Relaxed structures: Nb3Te4

The amount of Au in Nb3Te4 was varied, by putting it in place of one Nb atom in cells of 28 and 14 atoms. In each cell the atoms and the lattice relaxed.

Nb3Te4 (P63/m), relaxed in HSE12s:
{"group": "P6_3/m", "cell": {"a": 10.693, "c": 3.645}, "sites": [["Nb", "6h", 0.1006, 0.6128, 0.25], ["Te", "2d", "1/3", "2/3", 0.75], ["Te", "6h", 0.0639, 0.3376, 0.25]]}

Au substituting for Nb in Nb3Te4 (P63/m), 8.33% Au, relaxed in r2SCAN:
28
Lattice="0 0 -7.498 10.9226 0.123 0 -5.5684 -9.3123 0" pbc="T T T"
Nb 7.632 -3.503 -6.582
Nb 4.773 -0.93 -6.597
Te 7.519 -0.476 -6.565
Te -0.107 -6.169 -6.546
Te 6.569 -6.083 -6.525
Te 2.157 -2.443 -6.423
Nb 3.888 -4.683 -6.297
Te -2.24 -8.771 -4.686
Nb 0.469 -8.297 -4.686
Te 3.144 -6.763 -4.686
Nb -2.3 -5.779 -4.686
Nb 1.512 -4.52 -4.686
Te -1.269 -3.184 -4.686
Te 5.503 -2.998 -4.686
Nb 3.888 -4.683 -3.076
Te 2.157 -2.443 -2.95
Te -0.107 -6.169 -2.826
Te 6.569 -6.083 -2.847
Nb 7.632 -3.503 -2.79
Nb 4.773 -0.93 -2.775
Te 7.519 -0.476 -2.808
Te -2.238 -8.725 -0.937
Nb 0.51 -8.301 -0.937
Te 3.174 -6.55 -0.937
Nb -2.337 -5.751 -0.937
Au 2.067 -4.158 -0.937
Te -1.288 -3.183 -0.937
Te 5.391 -3.097 -0.937

Au substituting for Nb in Nb3Te4 (P63/m), 8.33% Au, relaxed in PBEsol:
28
Lattice="0 0 -7.3342 10.7251 0.0611 0 -5.4165 -9.1627 0" pbc="T T T"
Te -0.059 -6.074 -6.426
Te 6.443 -6.061 -6.385
Nb 7.501 -3.499 -6.433
Nb 4.679 -0.968 -6.438
Te 7.421 -0.546 -6.416
Te 2.136 -2.381 -6.273
Nb 3.867 -4.627 -6.208
Te -2.167 -8.603 -4.584
Nb 0.539 -8.171 -4.584
Te 3.115 -6.689 -4.584
Nb -2.214 -5.697 -4.584
Nb 1.471 -4.472 -4.584
Te -1.187 -3.118 -4.584
Te 5.423 -2.992 -4.584
Nb 3.867 -4.627 -2.959
Te 2.136 -2.381 -2.894
Te 6.443 -6.061 -2.783
Te 7.421 -0.546 -2.752
Te -0.059 -6.074 -2.741
Nb 7.501 -3.499 -2.735
Nb 4.679 -0.968 -2.73
Te -2.155 -8.584 -0.917
Nb 0.58 -8.191 -0.917
Te 3.124 -6.535 -0.917
Nb -2.254 -5.684 -0.917
Au 1.961 -4.149 -0.917
Te -1.2 -3.133 -0.917
Te 5.306 -3.093 -0.917

Au substituting for Nb in Nb3Te4 (P63/m), 8.33% Au, relaxed in r2SCAN+D3(BJ):
28
Lattice="0 0 -7.4664 10.7771 0.1084 0 -5.4828 -9.2137 0" pbc="T T T"
Nb 7.535 -3.477 -6.557
Nb 4.71 -0.934 -6.567
Te -0.092 -6.103 -6.526
Te 6.473 -6.06 -6.5
Te 7.457 -0.476 -6.537
Te 2.103 -2.398 -6.394
Nb 3.845 -4.633 -6.287
Te -2.223 -8.685 -4.666
Nb 0.486 -8.211 -4.666
Te 3.129 -6.711 -4.666
Nb -2.26 -5.721 -4.666
Nb 1.48 -4.482 -4.666
Te -1.234 -3.124 -4.666
Te 5.438 -2.974 -4.666
Nb 3.845 -4.633 -3.046
Te 2.103 -2.398 -2.939
Te -0.092 -6.103 -2.807
Te 6.473 -6.06 -2.833
Nb 7.535 -3.477 -2.776
Nb 4.71 -0.934 -2.766
Te 7.457 -0.476 -2.796
Te -2.22 -8.645 -0.933
Nb 0.527 -8.216 -0.933
Te 3.143 -6.514 -0.933
Nb -2.294 -5.697 -0.933
Au 2.01 -4.124 -0.933
Te -1.243 -3.128 -0.933
Te 5.319 -3.077 -0.933

Au substituting for Nb in Nb3Te4 (P63/m), 8.33% Au, relaxed in HSE06:
28
Lattice="0 0 -7.4878 10.7948 0.1923 0 -5.5631 -9.2349 0" pbc="T T T"
Nb 7.528 -3.405 -6.585
Nb 4.725 -0.904 -6.572
Te 7.447 -0.415 -6.558
Te -0.143 -6.094 -6.535
Te 6.451 -5.968 -6.516
Te 2.11 -2.368 -6.398
Nb 3.788 -4.601 -6.287
Te -2.27 -8.686 -4.68
Nb 0.412 -8.191 -4.68
Te 3.069 -6.679 -4.68
Nb -2.31 -5.74 -4.68
Nb 1.461 -4.44 -4.68
Te -1.273 -3.161 -4.68
Te 5.429 -2.942 -4.68
Nb 3.788 -4.601 -3.073
Te 2.11 -2.368 -2.962
Te -0.143 -6.094 -2.825
Te 6.451 -5.968 -2.844
Nb 7.528 -3.405 -2.775
Nb 4.725 -0.904 -2.788
Te 7.447 -0.415 -2.801
Te -2.261 -8.655 -0.936
Nb 0.455 -8.188 -0.936
Te 3.07 -6.433 -0.936
Nb -2.341 -5.718 -0.936
Au 1.964 -4.04 -0.936
Te -1.269 -3.173 -0.936
Te 5.297 -3.04 -0.936

Au substituting for Nb in Nb3Te4 (P63/m), 16.7% Au, relaxed in r2SCAN:
14
Lattice="0 0 -3.7557 10.7277 1.2871 0 -6.4806 -10.9096 0" pbc="T T T"
Te -0.632 -7.564 -2.817
Te 5.933 -5.815 -2.817
Nb 3.449 -4.186 -2.817
Nb 7.164 -3.313 -2.817
Te 1.745 -1.968 -2.817
Nb 4.429 -0.621 -2.817
Te 7.251 -0.283 -2.817
Te -3.402 -9.916 -0.939
Nb -0.686 -9.729 -0.939
Nb -2.757 -6.895 -0.939
Te 2.595 -6.075 -0.939
Te -1.543 -4.414 -0.939
Au 1.14 -3.864 -0.939
Te 5.043 -2.714 -0.939

Au substituting for Nb in Nb3Te4 (P63/m), 16.7% Au, relaxed in PBEsol:
14
Lattice="0 0 -3.6653 10.6218 1.2245 0 -6.3776 -10.705 0" pbc="T T T"
Te -0.556 -7.378 -2.749
Te 5.871 -5.764 -2.749
Nb 3.43 -4.158 -2.749
Nb 7.084 -3.272 -2.749
Te 1.755 -1.876 -2.749
Nb 4.378 -0.656 -2.749
Te 7.186 -0.321 -2.749
Te -3.332 -9.7 -0.916
Nb -0.634 -9.53 -0.916
Nb -2.687 -6.801 -0.916
Te 2.562 -6.055 -0.916
Te -1.498 -4.329 -0.916
Au 1.152 -3.814 -0.916
Te 4.998 -2.71 -0.916

Au substituting for Nb in Nb3Te4 (P63/m), 16.7% Au, relaxed in r2SCAN+D3(BJ):
14
Lattice="0 0 -3.7432 10.6008 1.1804 0 -6.3243 -10.6692 0" pbc="T T T"
Te -0.554 -7.359 -2.807
Te 5.886 -5.807 -2.807
Nb 3.437 -4.187 -2.807
Nb 7.091 -3.296 -2.807
Te 1.724 -1.94 -2.807
Nb 4.401 -0.651 -2.807
Te 7.221 -0.28 -2.807
Te -3.29 -9.725 -0.936
Nb -0.579 -9.508 -0.936
Nb -2.684 -6.754 -0.936
Te 2.593 -6.084 -0.936
Te -1.497 -4.272 -0.936
Au 1.184 -3.844 -0.936
Te 5.003 -2.717 -0.936

Au substituting for Nb in Nb3Te4 (P63/m), 16.7% Au, relaxed in HSE12s:
14
Lattice="0 0 -3.7134 10.7621 1.3317 0 -6.5521 -10.8649 0" pbc="T T T"
Te -0.69 -7.521 -2.785
Te 5.918 -5.736 -2.785
Nb 3.444 -4.125 -2.785
Nb 7.185 -3.268 -2.785
Te 1.783 -1.94 -2.785
Nb 4.436 -0.592 -2.785
Te 7.237 -0.276 -2.785
Te -3.451 -9.851 -0.928
Nb -0.746 -9.675 -0.928
Nb -2.813 -6.847 -0.928
Te 2.597 -5.999 -0.928
Te -1.571 -4.405 -0.928
Au 1.087 -3.828 -0.928
Te 5.053 -2.669 -0.928

Au substituting for Nb in Nb3Te4 (P63/m), 16.7% Au, relaxed in HSE06:
14
Lattice="0 0 -3.7141 10.7579 1.328 0 -6.5456 -10.8675 0" pbc="T T T"
Te -0.68 -7.521 -2.786
Te 5.917 -5.742 -2.786
Nb 3.44 -4.129 -2.786
Nb 7.182 -3.269 -2.786
Te 1.776 -1.937 -2.786
Nb 4.435 -0.597 -2.786
Te 7.239 -0.279 -2.786
Te -3.448 -9.854 -0.929
Nb -0.739 -9.676 -0.929
Nb -2.807 -6.855 -0.929
Te 2.594 -6.009 -0.929
Te -1.566 -4.406 -0.929
Au 1.095 -3.829 -0.929
Te 5.05 -2.673 -0.929
